Relaxed structures: In3SeF7

Sheets with different numbers of (0001) layers were taken from layered In3SeF7, stacked as in the bulk. Indices refer to the conventional cell of the ordered crystal (P3m1). Each sheet stands free in vacuum, and its atoms and in-plane lattice relaxed.

In3SeF7 (P3m1), relaxed in rVV10 (our DFT code):
{"group": "P3m1", "cell": {"a": 6.933, "c": 5.578}, "sites": [["F", "1b", "1/3", "2/3", 0.8017], ["F", "3d", 0.035, 0.5175, 0.1563], ["F", "3d", 0.2878, 0.1439, 0.7932], ["In", "3d", 0.1625, 0.325, 0.9989], ["Se", "1a", 0, 0, 0.3175]]}

In3SeF7 (P3m1), relaxed in r2SCAN+D3(BJ) (our DFT code):
{"group": "P3m1", "cell": {"a": 6.827, "c": 5.719}, "sites": [["F", "1b", "1/3", "2/3", 0.8115], ["F", "3d", 0.0358, 0.5179, 0.1467], ["F", "3d", 0.286, 0.143, 0.8038], ["In", "3d", 0.1623, 0.3245, 0.9986], ["Se", "1a", 0, 0, 0.3058]]}

In3SeF7 (P3m1), relaxed in LDA (SIESTA):
{"group": "P3m1", "cell": {"a": 6.784, "c": 5.469}, "sites": [["F", "1b", "1/3", "2/3", 0.8052], ["F", "3d", 0.0313, 0.5156, 0.1553], ["F", "3d", 0.2858, 0.1429, 0.7908], ["In", "3d", 0.1621, 0.3242, 0.9996], ["Se", "1a", 0, 0, 0.3225]]}

A sheet of In3SeF7 (P3m1), 1 layer, relaxed in HSE06+D3 (VASP):
11
Lattice="6.8595 0 0 -3.4297 5.9405 0 0 0 15.9247" pbc="T T F"
F 1.46 0.843 6.535
F 5.4 0.843 6.535
F 3.43 4.255 6.535
F 0 3.96 6.587
In 0 1.924 7.648
In -1.763 4.978 7.648
In 1.763 4.978 7.648
F -1.526 3.079 8.485
F 1.526 3.079 8.485
F 0 5.723 8.485
Se 0 0 9.398

A sheet of In3SeF7 (P3m1), 1 layer, relaxed in rVV10 (our DFT code):
11
Lattice="6.9377 0 0 -3.4689 6.0082 0 0 0 15.9247" pbc="T T F"
F 1.488 0.859 6.51
F 5.45 0.859 6.51
F 3.469 4.29 6.51
F 0 4.005 6.556
In 0 1.952 7.64
In -1.778 5.032 7.64
In 1.778 5.032 7.64
F -1.554 3.108 8.517
F 1.554 3.108 8.517
F 0 5.8 8.517
Se 0 0 9.433

A sheet of In3SeF7 (P3m1), 1 layer, relaxed in r2SCAN+D3(BJ) (our DFT code):
11
Lattice="6.8325 0 0 -3.4162 5.9171 0 0 0 15.9247" pbc="T T F"
F 1.455 0.84 6.534
F 5.377 0.84 6.534
F 3.416 4.237 6.534
F 0 3.945 6.584
In 0 1.92 7.646
In -1.754 4.957 7.646
In 1.754 4.957 7.646
F -1.53 3.061 8.485
F 1.53 3.061 8.485
F 0 5.712 8.485
Se 0 0 9.412

A sheet of In3SeF7 (P3m1), 1 layer, relaxed in LDA (SIESTA):
11
Lattice="6.7829 0 0 -3.3914 5.8742 0 0 0 15.9247" pbc="T T F"
F 1.452 0.839 6.522
F 5.331 0.839 6.522
F 3.391 4.197 6.522
F 0 3.916 6.59
In 0 1.905 7.643
In -1.742 4.922 7.643
In 1.742 4.922 7.643
F -1.538 3.028 8.496
F 1.538 3.028 8.496
F 0 5.692 8.496
Se 0 0 9.416

A sheet of In3SeF7 (P3m1), 2 layers, relaxed in HSE06+D3 (VASP):
22
Lattice="6.8596 0 0 -3.4298 5.9406 0 0 0 21.5038" pbc="T T F"
F 1.465 0.846 6.412
F 5.395 0.846 6.412
F 3.43 4.249 6.412
F 0 3.96 6.463
In 0 1.924 7.523
In -1.763 4.979 7.523
In 1.763 4.979 7.523
F -1.518 3.084 8.372
F 1.518 3.084 8.372
F 0 5.713 8.372
Se 0 0 9.263
F 1.466 0.846 12.241
F 5.394 0.846 12.241
F 3.43 4.248 12.241
F 0 3.96 12.283
In 0 1.925 13.348
In -1.762 4.978 13.348
In 1.762 4.978 13.348
F -1.525 3.08 14.186
F 1.525 3.08 14.186
F 0 5.721 14.186
Se 0 0 15.095

A sheet of In3SeF7 (P3m1), 2 layers, relaxed in rVV10 (our DFT code):
22
Lattice="6.9366 0 0 -3.4683 6.0073 0 0 0 21.5038" pbc="T T F"
F 1.494 0.862 6.484
F 5.443 0.862 6.484
F 0 4.005 6.53
F 3.468 4.282 6.484
In 0 1.953 7.613
In -1.777 5.031 7.613
In 1.777 5.031 7.613
F -1.544 3.113 8.508
F 1.544 3.113 8.508
F 0 5.788 8.508
Se 0 0 9.399
F 1.499 0.866 12.116
F 5.437 0.866 12.116
F 0 4.005 12.149
F 3.468 4.276 12.116
In 0 1.955 13.238
In -1.775 5.03 13.238
In 1.775 5.03 13.238
F -1.551 3.109 14.121
F 1.551 3.109 14.121
F 0 5.796 14.121
Se 0 0 15.027

A sheet of In3SeF7 (P3m1), 2 layers, relaxed in r2SCAN+D3(BJ) (our DFT code):
22
Lattice="6.8301 0 0 -3.415 5.915 0 0 0 21.5038" pbc="T T F"
F 1.46 0.843 6.455
F 5.37 0.843 6.455
F 0 3.943 6.506
F 3.415 4.229 6.455
In 0 1.919 7.567
In -1.753 4.955 7.567
In 1.753 4.955 7.567
F -1.522 3.065 8.419
F 1.522 3.065 8.419
F 0 5.701 8.419
Se 0 0 9.327
F 1.464 0.845 12.194
F 5.366 0.845 12.194
F 0 3.943 12.232
F 3.415 4.224 12.194
In 0 1.921 13.298
In -1.751 4.955 13.298
In 1.751 4.955 13.298
F -1.527 3.062 14.142
F 1.527 3.062 14.142
F 0 5.706 14.142
Se 0 0 15.062

A sheet of In3SeF7 (P3m1), 2 layers, relaxed in LDA (SIESTA):
22
Lattice="6.7853 0 0 -3.3927 5.8763 0 0 0 21.5038" pbc="T T F"
F 1.459 0.842 6.566
F 5.326 0.842 6.566
F 0 3.918 6.632
F 3.393 4.191 6.566
In 0 1.906 7.684
In -1.742 4.923 7.684
In 1.742 4.923 7.684
F -1.524 3.038 8.558
F 1.524 3.038 8.558
F 0 5.677 8.558
Se 0 0 9.455
F 1.461 0.844 12.058
F 5.324 0.844 12.058
F 0 3.918 12.118
F 3.393 4.189 12.058
In 0 1.909 13.172
In -1.739 4.922 13.172
In 1.739 4.922 13.172
F -1.536 3.03 14.03
F 1.536 3.03 14.03
F 0 5.692 14.03
Se 0 0 14.941
